Relaxed structures: CsIF2

In CsIF2, every Cs atom was replaced by Na, K or Rb. Each began in the structure of CsIF2, and the atoms and the lattice relaxed within its symmetry.

CsIF2 (P63/mmc), relaxed in LDA (VASP):
{"group": "P6_3/mmc", "cell": {"a": 4.78, "c": 11.855}, "sites": [["Cs", "2a", 0, 0, 0], ["F", "4f", "1/3", "2/3", 0.0741], ["I", "2c", "1/3", "2/3", 0.25]]}

CsIF2 (P63/mmc), relaxed in vdW-DF3-opt1 (Quantum ESPRESSO):
{"group": "P6_3/mmc", "cell": {"a": 4.868, "c": 12.19}, "sites": [["Cs", "2a", 0, 0, 0], ["F", "4f", "1/3", "2/3", 0.0763], ["I", "2c", "1/3", "2/3", 0.25]]}

CsIF2 (P63/mmc), relaxed in PBEsol+D3(BJ) (SIESTA):
{"group": "P6_3/mmc", "cell": {"a": 4.756, "c": 12.644}, "sites": [["Cs", "2a", 0, 0, 0], ["F", "4f", "1/3", "2/3", 0.0813], ["I", "2c", "1/3", "2/3", 0.25]]}

NaIF2 (P63/mmc), unstable to distortion according to a learned potential, relaxed in LDA (VASP):
{"group": "P6_3/mmc", "cell": {"a": 3.851, "c": 11.862}, "sites": [["F", "4f", "1/3", "2/3", 0.0718], ["I", "2c", "1/3", "2/3", 0.25], ["Na", "2a", 0, 0, 0]]}

NaIF2 (P63/mmc), unstable to distortion according to a learned potential, relaxed in vdW-DF3-opt1 (Quantum ESPRESSO):
{"group": "P6_3/mmc", "cell": {"a": 3.936, "c": 12.125}, "sites": [["F", "4f", "1/3", "2/3", 0.0732], ["I", "2c", "1/3", "2/3", 0.25], ["Na", "2a", 0, 0, 0]]}

NaIF2 (P63/mmc), unstable to distortion according to a learned potential, relaxed in PBEsol+D3(BJ) (SIESTA):
{"group": "P6_3/mmc", "cell": {"a": 3.922, "c": 12.121}, "sites": [["F", "4f", "1/3", "2/3", 0.0725], ["I", "2c", "1/3", "2/3", 0.25], ["Na", "2a", 0, 0, 0]]}

KIF2 (P63/mmc), relaxed in LDA (VASP):
{"group": "P6_3/mmc", "cell": {"a": 4.223, "c": 12.09}, "sites": [["F", "4f", "1/3", "2/3", 0.0765], ["I", "2c", "1/3", "2/3", 0.25], ["K", "2a", 0, 0, 0]]}

KIF2 (P63/mmc), relaxed in vdW-DF3-opt1 (Quantum ESPRESSO):
{"group": "P6_3/mmc", "cell": {"a": 4.315, "c": 12.339}, "sites": [["F", "4f", "1/3", "2/3", 0.0774], ["I", "2c", "1/3", "2/3", 0.25], ["K", "2a", 0, 0, 0]]}

KIF2 (P63/mmc), relaxed in PBEsol+D3(BJ) (SIESTA):
{"group": "P6_3/mmc", "cell": {"a": 4.276, "c": 12.474}, "sites": [["F", "4f", "1/3", "2/3", 0.0784], ["I", "2c", "1/3", "2/3", 0.25], ["K", "2a", 0, 0, 0]]}

RbIF2 (P63/mmc), relaxed in PBEsol (our DFT code) (doubtful: two programs disagree under PBEsol):
{"group": "P6_3/mmc", "cell": {"a": 4.592, "c": 12.529}, "sites": [["F", "4f", "1/3", "2/3", 0.0815], ["I", "2c", "1/3", "2/3", 0.25], ["Rb", "2a", 0, 0, 0]]}

RbIF2 (P63/mmc), relaxed in r2SCAN (our DFT code) (doubtful: two programs disagree under PBEsol):
{"group": "P6_3/mmc", "cell": {"a": 4.665, "c": 12.224}, "sites": [["F", "4f", "1/3", "2/3", 0.0775], ["I", "2c", "1/3", "2/3", 0.25], ["Rb", "2a", 0, 0, 0]]}

RbIF2 (P63/mmc), relaxed in LDA (VASP):
{"group": "P6_3/mmc", "cell": {"a": 4.446, "c": 12.125}, "sites": [["F", "4f", "1/3", "2/3", 0.0774], ["I", "2c", "1/3", "2/3", 0.25], ["Rb", "2a", 0, 0, 0]]}

RbIF2 (P63/mmc), relaxed in vdW-DF3-opt1 (Quantum ESPRESSO):
{"group": "P6_3/mmc", "cell": {"a": 4.543, "c": 12.391}, "sites": [["F", "4f", "1/3", "2/3", 0.0786], ["I", "2c", "1/3", "2/3", 0.25], ["Rb", "2a", 0, 0, 0]]}

RbIF2 (P63/mmc), relaxed in PBEsol+D3(BJ) (SIESTA):
{"group": "P6_3/mmc", "cell": {"a": 4.482, "c": 12.632}, "sites": [["F", "4f", "1/3", "2/3", 0.0808], ["I", "2c", "1/3", "2/3", 0.25], ["Rb", "2a", 0, 0, 0]]}

RbIF2 (P63/mmc), held on the lattice of CsIF2, relaxed in HSE06 (our DFT code) (doubtful: two programs disagree under PBEsol):
{"group": "P6_3/mmc", "cell": {"a": 4.971, "c": 12.81}, "sites": [["F", "4f", "1/3", "2/3", 0.0861], ["I", "2c", "1/3", "2/3", 0.25], ["Rb", "2a", 0, 0, 0]]}

RbIF2 (P63/mmc), held on the lattice of CsIF2, relaxed in PBEsol (our DFT code) (doubtful: two programs disagree under PBEsol):
{"group": "P6_3/mmc", "cell": {"a": 4.899, "c": 12.477}, "sites": [["F", "4f", "1/3", "2/3", 0.0805], ["I", "2c", "1/3", "2/3", 0.25], ["Rb", "2a", 0, 0, 0]]}

RbIF2 (P63/mmc), held on the lattice of CsIF2, relaxed in r2SCAN (our DFT code) (doubtful: two programs disagree under PBEsol):
{"group": "P6_3/mmc", "cell": {"a": 4.981, "c": 12.278}, "sites": [["F", "4f", "1/3", "2/3", 0.0778], ["I", "2c", "1/3", "2/3", 0.25], ["Rb", "2a", 0, 0, 0]]}

RbIF2 (P63/mmc), held on the lattice of CsIF2, relaxed in LDA (VASP):
{"group": "P6_3/mmc", "cell": {"a": 4.778, "c": 11.864}, "sites": [["F", "4f", "1/3", "2/3", 0.0733], ["I", "2c", "1/3", "2/3", 0.25], ["Rb", "2a", 0, 0, 0]]}

RbIF2 (P63/mmc), held on the lattice of CsIF2, relaxed in vdW-DF3-opt1 (Quantum ESPRESSO):
{"group": "P6_3/mmc", "cell": {"a": 4.861, "c": 12.234}, "sites": [["F", "4f", "1/3", "2/3", 0.076], ["I", "2c", "1/3", "2/3", 0.25], ["Rb", "2a", 0, 0, 0]]}

RbIF2 (P63/mmc), held on the lattice of CsIF2, relaxed in PBEsol+D3(BJ) (SIESTA):
{"group": "P6_3/mmc", "cell": {"a": 4.759, "c": 12.624}, "sites": [["F", "4f", "1/3", "2/3", 0.08], ["I", "2c", "1/3", "2/3", 0.25], ["Rb", "2a", 0, 0, 0]]}
